Computed properties of MgScPdSn (F-43m)

The starting structure is a calculated one from the Alexandria database (agm001336519).

How was it computed?
r2SCAN: meta-GGA DFT (our DFT code), gave the structure
HSE06: hybrid DFT (our DFT code), relaxed for itself

Computing times, on virtual CPUs of a shared AMD EPYC server
Method | k-points | One run
r2SCAN (our DFT code) | 9×9×9 | 23 s on 1 CPU
r2SCAN+rVV10 (VASP) | 9×9×9 | not given
HSE06 (our DFT code) | 7×7×7 | 63 s on 2 CPUs
HISS (our DFT code) | 7×7×7 | 64 s on 2 CPUs
One run is the wall time to compute the 4-atom cell from scratch, at fixed geometry with those k-points, plus any analysis of its bands, orbitals and charges, which differs between methods.

The plasma energy is the unscreened one, from the bands' slopes on the Fermi surface, which was sampled on a fine grid of its own, and not on the k-mesh. It is not the plasmon's energy, which is shifted by transitions between bands. Among metals that have been measured, Drude fits to optical data mostly come within 10% of such values for simple and noble metals. They are up to about 40% lower for transition metals and their compounds, and lower still for strongly correlated ones. The product ρλ of resistivity and mean free path follows from the Fermi surface alone, which was sampled on a fine grid of its own, and not on the k-mesh. It assumes one mean free path λ for all electrons, and gives neither ρ nor λ by itself. The smaller it is, the less resistivity a thin film's or wire's surfaces add. As a guide to real films it is rough: among metals that have been measured, fits to resistivity against thickness match it for some, and are larger for most, at times tenfold. HSE06 tends to make a metal's bands too wide and its moments too large, so a GGA is often nearer to measurement.

Where are the atoms?
The crystal is cubic (F-43m). Its primitive cell in extended XYZ format, in Å:
4
Lattice="0 3.3817 3.3817 3.3817 0 3.3817 3.3817 3.3817 0" pbc="T T T"
Mg 3.382 3.382 3.382
Sc 0 0 0
Pd 5.073 5.073 5.073
Sn 1.691 1.691 1.691

What is known of its stability?
At 0 K, r2SCAN finds no imaginary vibration at the zone centre, though PBEsol in our DFT code finds an imaginary vibration in a supercell of 256 atoms, which may only come from too few k-points.

What does the calculation predict?
Property | r2SCAN | HSE06
Formation energy (eV/atom) | −0.625 | −0.698
Volume per atom (Å³) | 19.34 | 19.43
Drude plasma energy (mean over directions), in eV | 4.99 | n/a
Resistivity times mean free path, ρλ (mean over directions), in 10⁻¹⁶ Ω m² | 14.8 | n/a

It has no band gap in r2SCAN. It has none in HSE06 or HISS either.